Relaxed structures: SnGe3

Biaxial strain was applied to SnGe3 in the (110) plane. Positive strain is tensile. Indices refer to the conventional cell of the ordered crystal (P-4m2). On the cubic axes of the simpler crystal in which Ge and Sn aren't told apart, (110) is of the type {100}. The atoms and the rest of the lattice relaxed, so that the only stress is the imposed one.

SnGe3 (P-4m2), -1% biaxial strain in the (110) plane, relaxed in PBEsol (GPAW):
{"group": "C222", "cell": {"a": 5.838, "b": 5.948, "c": 5.853}, "sites": [["Ge", "2d", 0, 0, 0.5], ["Ge", "4k", 0.25, 0.25, 0.7327], ["Sn", "2b", 0, 0.5, 0]]}

SnGe3 (P-4m2), +1% biaxial strain in the (110) plane, relaxed in PBEsol (GPAW):
{"group": "C222", "cell": {"a": 5.846, "b": 5.956, "c": 5.972}, "sites": [["Ge", "2a", 0, 0, 0], ["Ge", "4k", 0.25, 0.25, 0.767], ["Sn", "2c", 0, 0.5, 0.5]]}

SnGe3 (P-4m2), +2% biaxial strain in the (110) plane, relaxed in PBEsol (GPAW):
{"group": "C222", "cell": {"a": 5.794, "b": 6.015, "c": 6.031}, "sites": [["Ge", "2a", 0, 0, 0], ["Ge", "4k", 0.25, 0.25, 0.7669], ["Sn", "2c", 0, 0.5, 0.5]]}

SnGe3 (P-4m2), +2% biaxial strain in the (110) plane, other dimensions held, relaxed in PBEsol (GPAW):
{"group": "C222", "cell": {"a": 5.897, "b": 6.015, "c": 6.031}, "sites": [["Ge", "2a", 0, 0, 0], ["Ge", "4k", 0.25, 0.25, 0.7667], ["Sn", "2c", 0, 0.5, 0.5]]}
